Relaxed structures from a DFT study of Br on O's site in MgO (Fm-3m)

They can include metastable forms and reference structures, such as a clean host or a free molecule. Learned potentials proposed many of the starting structures, and made any amorphous part.

A periodic cell (BrMg39O38, charge +1), relaxed in r2SCAN:
78
Lattice="-6.306 4.204 6.306 -6.306 -6.306 4.204 6.306 4.204 6.306" pbc="T T T"
O -2.105 -2.114 2.108
Mg -2.124 -0.028 2.106
O -0.017 -0.013 2.104
Mg -4.202 -4.208 3.946
Mg -6.308 -6.299 4.206
O -4.203 -2.088 4.188
Mg -2.098 -2.102 4.207
Mg -4.203 0.027 4.172
O -2.106 0.008 4.202
Mg -0.001 0.005 4.197
O -4.203 2.104 4.204
Mg -2.124 2.109 4.234
O -0.017 2.106 4.219
Mg 2.1 2.11 4.46
Mg -6.566 -4.2 6.304
Br -4.203 -4.202 6.305
O -6.323 -2.083 6.3
O -2.083 -2.084 6.302
Mg -4.203 -1.842 6.296
Mg -6.331 0.027 6.296
Mg -2.075 0.027 6.296
O 0.006 0.017 6.297
O -4.203 0.074 6.294
O -6.3 2.112 6.319
Mg -4.203 2.1 6.286
O -2.105 2.112 6.319
Mg -0.025 2.113 6.33
O -4.203 4.193 6.293
O 0.006 4.207 6.311
O 4.2 4.207 6.31
O 2.103 2.114 6.377
O -8.412 -2.101 8.401
Mg -6.307 -2.104 8.403
O -4.202 -2.086 8.418
Mg -2.098 -2.105 8.403
Mg -8.381 -0.007 8.382
O -6.3 -0.005 8.392
Mg -4.203 0.007 8.424
O -2.105 -0.005 8.392
Mg -0.025 -0.007 8.383
O -4.203 2.032 8.417
Mg -6.33 2.081 8.415
Mg -2.075 2.081 8.415
O 0.006 2.09 8.414
Mg 2.104 2.122 8.402
Mg -4.203 3.949 8.411
O -2.083 4.191 8.409
Mg 0.025 4.176 8.412
O 2.103 4.205 8.407
Mg -8.404 -2.095 10.511
Mg -4.203 -2.069 10.533
O -8.388 0 10.493
Mg -6.281 -0.002 10.478
O -4.203 0.002 10.508
Mg -2.125 -0.002 10.478
O -0.017 -0.001 10.493
O -6.3 2.099 10.509
Mg -4.203 2.08 10.539
O -2.106 2.099 10.509
Mg -0.002 2.102 10.513
O -4.202 4.194 10.522
Mg -2.099 4.21 10.504
O 0.006 4.212 10.508
O -2.084 6.311 10.525
Mg 0.024 6.313 10.539
Mg -8.145 0.002 12.609
O -6.227 0.002 12.61
Mg -4.203 0.002 12.611
O -2.178 0.003 12.611
Mg -6.281 2.135 12.606
O -4.203 2.105 12.61
Mg -2.125 2.136 12.605
Mg -4.203 4.188 12.615
O -2.105 4.221 12.603
Mg -2.075 6.317 12.634
O -4.203 4.196 14.641
O -6.3 2.104 14.708
Mg -4.203 2.073 14.688

A periodic cell (BrMg80O79, charge +1), relaxed in r2SCAN:
160
Lattice="-4.204 8.408 8.408 -8.408 8.408 -4.204 -4.204 -8.408 8.408" pbc="T T T"
O -6.306 6.225 -2.102
Mg -8.439 6.27 -2.103
O -8.427 8.388 -2.102
O -4.212 2.102 -0.006
Mg -2.135 2.102 -0.033
Mg -8.408 4.2 -0.006
O -6.308 4.194 0.005
Mg -4.21 4.2 0
O -8.406 6.301 -0.004
Mg -6.307 6.27 0.032
Mg -8.412 8.403 0.003
O -10.506 2.102 2.025
Mg -6.307 0.001 2.106
O -4.214 -0.006 2.102
Mg -2.136 -0.032 2.099
Mg -8.375 2.102 2.069
O -6.299 2.102 2.097
Mg -4.221 2.102 2.097
O -2.179 2.102 2.098
Mg -10.508 4.236 2.068
O -8.41 4.202 2.097
Mg -6.307 4.203 2.106
O -4.214 4.21 2.103
O -10.506 6.316 2.09
Mg -8.408 6.306 2.102
O -6.31 6.296 2.113
Mg -10.509 8.409 2.097
O -8.406 8.41 2.106
Mg -6.309 8.376 2.136
O -10.518 10.51 2.107
Mg -8.442 10.51 2.135
Mg -10.509 12.612 2.098
Mg -10.508 2.102 3.94
Mg -6.304 -2.1 4.209
O -4.204 -2.102 4.204
Mg -2.104 -2.099 4.199
O -10.51 -0.019 4.185
Mg -8.404 -0.005 4.2
O -6.303 0.002 4.21
Mg -4.204 -0.004 4.204
O -2.105 0.003 4.198
O -8.389 2.102 4.187
Mg -6.275 2.102 4.178
O -4.204 2.102 4.204
Mg -2.133 2.102 4.23
O -10.51 4.224 4.186
Mg -8.404 4.209 4.2
O -6.304 4.201 4.21
Mg -4.204 4.208 4.204
O -2.105 4.202 4.198
O -12.609 6.311 4.206
Mg -10.509 6.342 4.172
O -8.41 6.311 4.207
Mg -6.304 6.304 4.209
O -4.204 6.306 4.204
Mg -12.607 8.412 4.203
O -10.508 8.418 4.198
Mg -8.408 8.412 4.209
O -6.306 8.402 4.214
O -12.604 10.51 4.21
Mg -10.513 10.51 4.208
O -8.414 10.51 4.212
Mg -12.607 12.608 4.203
O -10.508 12.602 4.198
O -12.609 14.709 4.206
Mg -6.302 -4.205 6.307
O -4.198 -4.207 6.303
Mg -8.377 -2.138 6.307
O -6.294 -2.112 6.31
Mg -4.199 -2.104 6.304
Mg -10.51 -0.266 6.306
O -8.389 -0.02 6.306
Mg -6.272 -0.032 6.308
O -4.194 -0.006 6.306
Mg -12.876 2.102 6.304
Br -10.51 2.102 6.307
Mg -8.144 2.102 6.307
O -6.229 2.102 6.31
Mg -4.188 2.102 6.312
O -12.631 4.224 6.305
O -8.39 4.224 6.306
Mg -6.272 4.236 6.308
O -4.194 4.21 6.306
Mg -10.51 4.47 6.305
Mg -12.644 6.342 6.305
Mg -8.377 6.342 6.307
O -6.295 6.316 6.31
Mg -4.199 6.309 6.304
O -10.51 6.387 6.306
O -12.618 8.418 6.303
Mg -10.51 8.432 6.306
O -8.403 8.418 6.308
Mg -6.302 8.409 6.307
Mg -12.608 10.51 6.309
O -10.51 10.51 6.306
Mg -8.412 10.51 6.303
O -12.618 12.602 6.303
Mg -10.51 12.588 6.306
O -8.403 12.602 6.308
O -4.221 -6.306 8.39
O -6.311 -4.206 8.41
Mg -4.208 -4.199 8.404
O -8.412 -2.107 8.406
Mg -6.306 -2.102 8.408
O -10.51 -0.02 8.426
Mg -8.405 -0.005 8.411
O -6.302 0.002 8.405
O -12.631 2.102 8.425
O -8.391 2.102 8.426
Mg -6.273 2.102 8.441
Mg -12.616 4.209 8.411
O -10.511 4.223 8.427
Mg -8.405 4.209 8.411
O -6.302 4.202 8.405
O -12.61 6.311 8.404
Mg -10.511 6.341 8.439
O -8.412 6.311 8.406
Mg -6.306 6.306 8.408
Mg -12.612 8.412 8.402
O -10.512 8.418 8.413
Mg -8.414 8.412 8.408
O -6.311 8.41 8.41
Mg -4.208 8.403 8.405
O -12.606 10.51 8.4
Mg -10.507 10.51 8.404
Mg -10.512 2.103 8.672
Mg -6.341 -4.172 10.507
Mg -8.413 -2.099 10.512
O -6.318 -2.092 10.506
O -8.414 0.003 10.513
Mg -6.31 0.001 10.509
Mg -8.382 2.102 10.541
O -6.301 2.102 10.517
O -12.61 4.202 10.514
Mg -10.513 4.236 10.544
O -8.414 4.201 10.513
Mg -6.31 4.203 10.509
O -14.71 6.297 10.498
Mg -12.612 6.306 10.51
O -10.514 6.316 10.521
Mg -8.413 6.303 10.512
O -6.317 6.296 10.506
Mg -14.712 8.376 10.475
O -12.614 8.41 10.505
O -10.515 2.102 10.587
Mg -6.308 -2.104 12.607
Mg -8.408 -0.003 12.612
O -6.306 -0.006 12.601
Mg -10.516 2.102 12.629
O -8.408 2.102 12.612
Mg -6.3 2.102 12.595
Mg -12.612 4.2 12.617
O -10.51 4.21 12.622
Mg -8.408 4.208 12.612
O -6.306 4.21 12.602
Mg -14.713 6.271 12.581
O -12.614 6.301 12.616
O -8.402 0.003 14.711
O -10.515 2.102 14.707
Mg -8.434 2.102 14.683

A periodic cell (BrMg39O38, charge +1), relaxed in HSE06:
78
Lattice="-6.306 4.204 6.306 -6.306 -6.306 4.204 6.306 4.204 6.306" pbc="T T T"
O -2.105 -2.114 2.108
Mg -2.124 -0.028 2.106
O -0.017 -0.013 2.104
Mg -4.202 -4.208 3.946
Mg -6.308 -6.299 4.206
O -4.203 -2.088 4.188
Mg -2.098 -2.102 4.207
Mg -4.203 0.027 4.172
O -2.106 0.008 4.202
Mg -0.001 0.005 4.197
O -4.203 2.104 4.204
Mg -2.124 2.109 4.234
O -0.017 2.106 4.219
Mg 2.1 2.11 4.46
Mg -6.566 -4.2 6.304
Br -4.203 -4.202 6.305
O -6.323 -2.083 6.3
O -2.083 -2.084 6.302
Mg -4.203 -1.842 6.296
Mg -6.331 0.027 6.296
Mg -2.075 0.027 6.296
O 0.006 0.017 6.297
O -4.203 0.074 6.294
O -6.3 2.112 6.319
Mg -4.203 2.1 6.286
O -2.105 2.112 6.319
Mg -0.025 2.113 6.33
O -4.203 4.193 6.293
O 0.006 4.207 6.311
O 4.2 4.207 6.31
O 2.103 2.114 6.377
O -8.412 -2.101 8.401
Mg -6.307 -2.104 8.403
O -4.202 -2.086 8.418
Mg -2.098 -2.105 8.403
Mg -8.381 -0.007 8.382
O -6.3 -0.005 8.392
Mg -4.203 0.007 8.424
O -2.105 -0.005 8.392
Mg -0.025 -0.007 8.383
O -4.203 2.032 8.417
Mg -6.33 2.081 8.415
Mg -2.075 2.081 8.415
O 0.006 2.09 8.414
Mg 2.104 2.122 8.402
Mg -4.203 3.949 8.411
O -2.083 4.191 8.409
Mg 0.025 4.176 8.412
O 2.103 4.205 8.407
Mg -8.404 -2.095 10.511
Mg -4.203 -2.069 10.533
O -8.388 0 10.493
Mg -6.281 -0.002 10.478
O -4.203 0.002 10.508
Mg -2.125 -0.002 10.478
O -0.017 -0.001 10.493
O -6.3 2.099 10.509
Mg -4.203 2.08 10.539
O -2.106 2.099 10.509
Mg -0.002 2.102 10.513
O -4.202 4.194 10.522
Mg -2.099 4.21 10.504
O 0.006 4.212 10.508
O -2.084 6.311 10.525
Mg 0.024 6.313 10.539
Mg -8.145 0.002 12.609
O -6.227 0.002 12.61
Mg -4.203 0.002 12.611
O -2.178 0.003 12.611
Mg -6.281 2.135 12.606
O -4.203 2.105 12.61
Mg -2.125 2.136 12.605
Mg -4.203 4.188 12.615
O -2.105 4.221 12.603
Mg -2.075 6.317 12.634
O -4.203 4.196 14.641
O -6.3 2.104 14.708
Mg -4.203 2.073 14.688

A periodic cell (BrMg39O38, net moment 1 μB), relaxed in HSE06:
78
Lattice="-6.306 4.204 6.306 -6.306 -6.306 4.204 6.306 4.204 6.306" pbc="T T T"
O -2.103 -2.11 2.11
Mg -2.124 -0.025 2.108
O -0.016 -0.012 2.107
Mg -4.202 -4.208 3.946
Mg -6.306 -6.297 4.209
O -4.202 -2.086 4.19
Mg -2.097 -2.101 4.21
Mg -4.202 0.029 4.174
O -2.105 0.009 4.204
Mg 0 0.008 4.202
O -4.201 2.108 4.207
Mg -2.123 2.111 4.237
O -0.016 2.11 4.221
Mg 2.105 2.115 4.466
Mg -6.569 -4.199 6.308
Br -4.202 -4.196 6.3
O -6.323 -2.081 6.305
O -2.082 -2.081 6.305
Mg -4.202 -1.84 6.299
Mg -6.33 0.03 6.299
Mg -2.074 0.03 6.299
O 0.005 0.018 6.302
O -4.202 0.07 6.297
O -6.301 2.114 6.32
Mg -4.202 2.097 6.289
O -2.103 2.114 6.321
Mg -0.025 2.116 6.331
O -4.201 4.19 6.295
O 0.009 4.21 6.314
O 2.104 2.118 6.377
O -8.411 -2.099 8.404
Mg -6.307 -2.103 8.408
O -4.202 -2.08 8.421
Mg -2.097 -2.102 8.407
Mg -8.379 -0.004 8.386
O -6.301 -0.003 8.396
Mg -4.201 0.013 8.428
O -2.102 -0.003 8.397
Mg -0.024 -0.005 8.387
O -4.202 2.04 8.42
Mg -6.33 2.081 8.418
Mg -2.074 2.082 8.418
O 0.005 2.093 8.416
Mg 2.104 2.126 8.404
Mg -4.202 3.949 8.417
O -2.082 4.192 8.412
Mg 0.026 4.178 8.415
O 2.104 4.208 8.41
Mg -8.402 -2.093 10.514
Mg -4.201 -2.064 10.536
O -2.104 -2.097 10.517
O -8.388 0.001 10.496
Mg -6.28 0.001 10.48
O -4.202 0.004 10.51
Mg -2.124 0 10.481
O -0.016 0.002 10.497
O -6.299 2.103 10.512
Mg -4.202 2.082 10.542
O -2.104 2.102 10.512
Mg 0 2.104 10.516
O -4.201 4.197 10.527
Mg -2.097 4.212 10.507
O 0.007 4.214 10.512
O -2.082 6.314 10.527
Mg 0.026 6.315 10.541
Mg -8.139 0.005 12.613
O -6.228 0.004 12.613
Mg -4.201 0.006 12.613
O -2.175 0.005 12.614
Mg -6.28 2.137 12.61
O -4.202 2.109 12.611
Mg -2.125 2.138 12.608
Mg -4.202 4.19 12.62
O -2.103 4.222 12.607
Mg -2.072 6.32 12.637
O -4.201 4.2 14.647
O -6.299 2.106 14.711
Mg -4.202 2.076 14.689

A periodic cell (BrMg39O38, charge +1), relaxed in DD-RSH-CAM:
78
Lattice="-6.306 4.204 6.306 -6.306 -6.306 4.204 6.306 4.204 6.306" pbc="T T T"
O -2.104 -2.113 2.106
Mg -2.128 -0.03 2.106
O -0.021 -0.018 2.104
Mg -4.203 -4.211 3.935
O -4.202 -2.085 4.181
Mg -2.096 -2.102 4.205
Mg -4.203 0.029 4.167
O -2.107 0.009 4.202
Mg -0.003 0.005 4.199
O -4.202 2.105 4.204
Mg -2.127 2.11 4.234
O -0.02 2.109 4.221
Mg 2.104 2.114 4.471
Mg -6.58 -4.202 6.303
Br -4.203 -4.202 6.306
O -6.327 -2.082 6.3
O -2.078 -2.081 6.3
Mg -4.202 -1.832 6.295
Mg -6.333 0.028 6.296
Mg -2.072 0.028 6.297
O 0.005 0.015 6.298
O -4.203 0.063 6.292
O -6.302 2.11 6.318
Mg -4.203 2.089 6.285
O -2.104 2.11 6.317
Mg -0.027 2.112 6.331
O -4.203 4.184 6.291
O 0.006 4.206 6.31
O 4.199 4.206 6.311
O 2.103 2.117 6.366
O -8.412 -2.099 8.401
Mg -6.309 -2.102 8.404
O -4.204 -2.077 8.422
Mg -2.098 -2.102 8.403
Mg -8.379 -0.005 8.381
O -6.302 -0.004 8.393
Mg -4.203 0.017 8.425
O -2.104 -0.003 8.393
Mg -0.027 -0.006 8.381
O -4.203 2.044 8.418
Mg -6.333 2.078 8.414
Mg -2.073 2.078 8.415
O 0.004 2.092 8.412
Mg 2.103 2.124 8.392
Mg -4.203 3.939 8.415
O -2.078 4.187 8.411
Mg 0.029 4.174 8.411
O 2.103 4.205 8.407
Mg -8.403 -2.097 10.511
Mg -4.203 -2.064 10.536
Mg -0.003 -2.097 10.51
O -8.385 -0.002 10.49
Mg -6.278 -0.003 10.476
O -4.203 0.003 10.506
Mg -2.128 -0.003 10.476
O -0.022 -0.002 10.489
O -6.299 2.099 10.508
Mg -4.202 2.078 10.543
O -2.106 2.098 10.508
Mg -0.002 2.102 10.511
O -4.204 4.192 10.531
Mg -2.098 4.21 10.506
O 0.007 4.212 10.508
O -2.076 6.313 10.528
Mg 0.029 6.314 10.541
Mg -8.132 0.002 12.61
O -6.234 0.003 12.611
Mg -4.203 0.003 12.61
O -2.172 0.002 12.61
Mg -6.278 2.137 12.605
O -4.203 2.107 12.611
Mg -2.128 2.136 12.605
Mg -4.203 4.188 12.626
O -2.104 4.219 12.605
Mg -2.074 6.316 12.636
O -6.3 2.104 14.705
Mg -4.203 2.07 14.687
O -4.203 4.194 14.652

A periodic cell (BrMg39O38, net moment 1 μB), relaxed in DD-RSH-CAM:
78
Lattice="-6.306 4.204 6.306 -6.306 -6.306 4.204 6.306 4.204 6.306" pbc="T T T"
O -2.102 -2.11 2.109
Mg -2.127 -0.027 2.108
O -0.019 -0.014 2.108
Mg -4.202 -4.21 3.937
Mg -6.307 -6.298 4.209
O -4.202 -2.084 4.184
Mg -2.097 -2.102 4.209
Mg -4.202 0.031 4.172
O -2.105 0.009 4.205
Mg -0.001 0.009 4.203
O -4.201 2.108 4.208
Mg -2.126 2.111 4.239
O -0.019 2.111 4.224
Mg 2.105 2.117 4.475
Mg -6.581 -4.199 6.308
Br -4.202 -4.196 6.3
O -6.326 -2.078 6.304
O -2.079 -2.078 6.304
Mg -4.202 -1.831 6.297
Mg -6.332 0.031 6.299
Mg -2.072 0.031 6.299
O 0.005 0.018 6.303
O -4.202 0.066 6.296
O -6.301 2.113 6.319
Mg -4.202 2.09 6.287
O -2.103 2.113 6.321
Mg -0.027 2.116 6.332
O -4.201 4.185 6.293
O 0.01 4.21 6.315
O 4.202 4.209 6.313
O 2.104 2.119 6.373
O -8.412 -2.098 8.403
Mg -6.308 -2.102 8.407
O -4.202 -2.074 8.423
Mg -2.097 -2.101 8.407
Mg -8.377 -0.004 8.384
O -6.301 -0.003 8.396
Mg -4.201 0.02 8.43
O -2.101 -0.002 8.397
Mg -0.025 -0.005 8.385
O -4.202 2.043 8.421
Mg -6.331 2.08 8.418
Mg -2.072 2.08 8.418
O 0.005 2.094 8.415
Mg 2.104 2.128 8.397
Mg -4.202 3.94 8.418
O -2.079 4.19 8.413
Mg 0.028 4.176 8.416
O 2.104 4.207 8.41
Mg -8.401 -2.094 10.514
Mg -4.2 -2.062 10.538
O -8.384 0 10.493
Mg -6.277 0.001 10.478
O -4.202 0.004 10.51
Mg -2.127 0 10.479
O -0.019 0.001 10.495
O -6.299 2.102 10.512
Mg -4.202 2.08 10.545
O -2.105 2.101 10.512
Mg -0.001 2.104 10.515
O -4.201 4.195 10.533
Mg -2.096 4.212 10.509
O 0.008 4.214 10.512
O -2.079 6.315 10.53
Mg 0.029 6.315 10.543
Mg -8.128 0.005 12.613
O -6.228 0.004 12.613
Mg -4.201 0.006 12.613
O -2.174 0.005 12.614
Mg -6.277 2.139 12.609
O -4.202 2.11 12.611
Mg -2.127 2.14 12.608
Mg -4.202 4.188 12.627
O -2.102 4.222 12.608
Mg -2.071 6.32 12.639
O -6.299 2.106 14.711
Mg -4.202 2.073 14.687
O -4.201 4.199 14.651
